Relaxed structures: ZrSn3S8

Sheets with different numbers of (100) layers were taken from layered ZrSn3S8, stacked as in the bulk. Indices refer to the conventional cell of the ordered crystal (C2/m). On the hexagonal axes of the simpler crystal in which Zr and Sn aren't told apart, (100) is of the type {0001}. Each sheet stands free in vacuum, and its atoms and in-plane lattice relaxed.

ZrSn3S8 (C2/m), relaxed in r2SCAN+D3(BJ) (VASP):
{"group": "C2/m", "cell": {"a": 13.385, "b": 3.658, "c": 12.737, "beta": 117.56}, "sites": [["S", "4i", 0.1221, 0.5, 0.7274], ["S", "4i", 0.1225, 0, 0.9768], ["S", "4i", 0.1233, 0, 0.4782], ["S", "4i", 0.124, 0.5, 0.2291], ["Sn", "2d", 0, 0.5, 0.5], ["Sn", "4i", 0.0016, 0, 0.2513], ["Zr", "2b", 0, 0.5, 0]]}

ZrSn3S8 (C2/m), relaxed in rev-vdW-DF2 (Quantum ESPRESSO):
{"group": "C2/m", "cell": {"a": 13.292, "b": 3.677, "c": 12.811, "beta": 117.77}, "sites": [["S", "4i", 0.1247, 0, 0.9795], ["S", "4i", 0.1253, 0.5, 0.7293], ["S", "4i", 0.1264, 0, 0.4792], ["S", "4i", 0.1269, 0.5, 0.2287], ["Sn", "2d", 0, 0.5, 0.5], ["Sn", "4i", 0.0016, 0, 0.2505], ["Zr", "2b", 0, 0.5, 0]]}

A sheet of ZrSn3S8 (C2/m), 1 layer, relaxed in r2SCAN+D3(BJ) (VASP):
12
Lattice="3.6587 0 0 0 12.7324 0 0 0 15.991" pbc="T T F"
S 0 7.395 6.516
S 1.829 10.589 6.502
S 0 1.065 6.551
S 1.829 4.223 6.567
Sn 0 9.538 7.946
Zr 1.829 0 7.996
Sn 0 3.194 8.045
Sn 1.829 6.366 7.996
S 1.829 8.509 9.424
S 0 11.667 9.44
S 1.829 2.143 9.489
S 0 5.338 9.475

A sheet of ZrSn3S8 (C2/m), 1 layer, relaxed in rev-vdW-DF2 (Quantum ESPRESSO):
12
Lattice="3.672 0 0 0 12.7847 0 0 0 15.991" pbc="T T F"
S 0 1.048 6.54
S 1.836 4.23 6.55
S 0 7.424 6.491
S 1.836 10.651 6.48
Sn 0 9.587 7.939
Zr 1.836 0 7.996
Sn 1.836 6.392 7.996
Sn 0 3.198 8.052
S 1.836 8.554 9.441
S 1.836 2.134 9.511
S 0 5.361 9.5
S 0 11.737 9.451

A sheet of ZrSn3S8 (C2/m), 2 layers, relaxed in r2SCAN+D3(BJ) (VASP):
24
Lattice="3.6584 0 0 0 12.7307 0 0 0 21.864" pbc="T T F"
S 0 1.063 6.499
S 1.829 4.228 6.508
S 0 7.401 6.473
S 1.829 10.588 6.464
Sn 1.829 6.367 7.947
Sn 0 9.542 7.909
Zr 1.829 0.004 7.955
Sn 0 3.193 7.979
S 1.829 2.15 9.432
S 0 5.332 9.417
S 1.829 8.51 9.385
S 0 11.675 9.398
S 1.829 4.318 12.447
S 0 7.5 12.432
S 0 1.14 12.479
S 1.829 10.706 12.466
Sn 0 3.284 13.917
Sn 1.829 6.457 13.885
Zr 0 9.646 13.909
Sn 1.829 0.109 13.955
S 1.829 2.25 15.391
S 0 5.422 15.356
S 1.829 8.588 15.365
S 0 11.793 15.4

A sheet of ZrSn3S8 (C2/m), 2 layers, relaxed in rev-vdW-DF2 (Quantum ESPRESSO):
24
Lattice="3.6754 0 0 0 12.7983 0 0 0 21.864" pbc="T T F"
S 0 1.053 6.511
S 1.838 4.243 6.533
S 0 7.437 6.497
S 1.838 10.648 6.476
Sn 0 9.601 7.949
Sn 0 3.2 8.026
Sn 1.838 6.399 7.994
Zr 1.838 12.796 7.963
S 0 11.768 9.433
S 1.838 2.128 9.484
S 0 5.357 9.489
S 1.838 8.566 9.452
S 0 1.135 12.412
S 1.838 4.345 12.375
S 0 7.574 12.38
S 1.838 10.732 12.431
Sn 1.838 6.502 13.838
Sn 1.838 0.101 13.915
Sn 0 3.303 13.87
Zr 0 9.703 13.901
S 0 5.458 15.331
S 1.838 2.265 15.367
S 1.838 8.648 15.353
S 0 11.852 15.388
